Relaxed structures: Rh5PtB6

Biaxial strain was applied to Rh5PtB6 in the (0001) plane. Positive strain is tensile. The atoms and the rest of the lattice relaxed, so that the only stress is the imposed one.

Rh5PtB6 (R32), -1% biaxial strain in the (0001) plane, relaxed in PBEsol (Quantum ESPRESSO):
{"group": "R32", "cell": {"a": 5.867, "c": 12.152}, "sites": [["B", "18f", 0.0009, 0.3388, 0.5846], ["Pt", "3b", 0, 0, 0.5], ["Rh", "6c", 0, 0, 0.1663], ["Rh", "9d", 0, 0.6657, 0]]}

Rh5PtB6 (R32), -0.5% biaxial strain in the (0001) plane, relaxed in PBEsol (Quantum ESPRESSO):
{"group": "R32", "cell": {"a": 5.896, "c": 12.052}, "sites": [["B", "18f", 0.001, 0.3389, 0.5845], ["Pt", "3b", 0, 0, 0.5], ["Rh", "6c", 0, 0, 0.1662], ["Rh", "9d", 0, 0.6656, 0]]}

Rh5PtB6 (R32), +0.5% biaxial strain in the (0001) plane, relaxed in PBEsol (Quantum ESPRESSO):
{"group": "R32", "cell": {"a": 5.955, "c": 11.866}, "sites": [["B", "18f", 0.001, 0.3391, 0.5844], ["Pt", "3b", 0, 0, 0.5], ["Rh", "6c", 0, 0, 0.1662], ["Rh", "9d", 0, 0.6656, 0]]}

Rh5PtB6 (R32), +1% biaxial strain in the (0001) plane, relaxed in PBEsol (Quantum ESPRESSO):
{"group": "R32", "cell": {"a": 5.985, "c": 11.775}, "sites": [["B", "18f", 0.0011, 0.3392, 0.5843], ["Pt", "3b", 0, 0, 0.5], ["Rh", "6c", 0, 0, 0.1661], ["Rh", "9d", 0, 0.6656, 0]]}

Rh5PtB6 (R32), +1% biaxial strain in the (0001) plane, other dimensions held, relaxed in PBEsol (Quantum ESPRESSO):
{"group": "R32", "cell": {"a": 5.985, "c": 11.958}, "sites": [["B", "18f", 0.0011, 0.3391, 0.5844], ["Pt", "3b", 0, 0, 0.5], ["Rh", "6c", 0, 0, 0.1662], ["Rh", "9d", 0, 0.6656, 0]]}
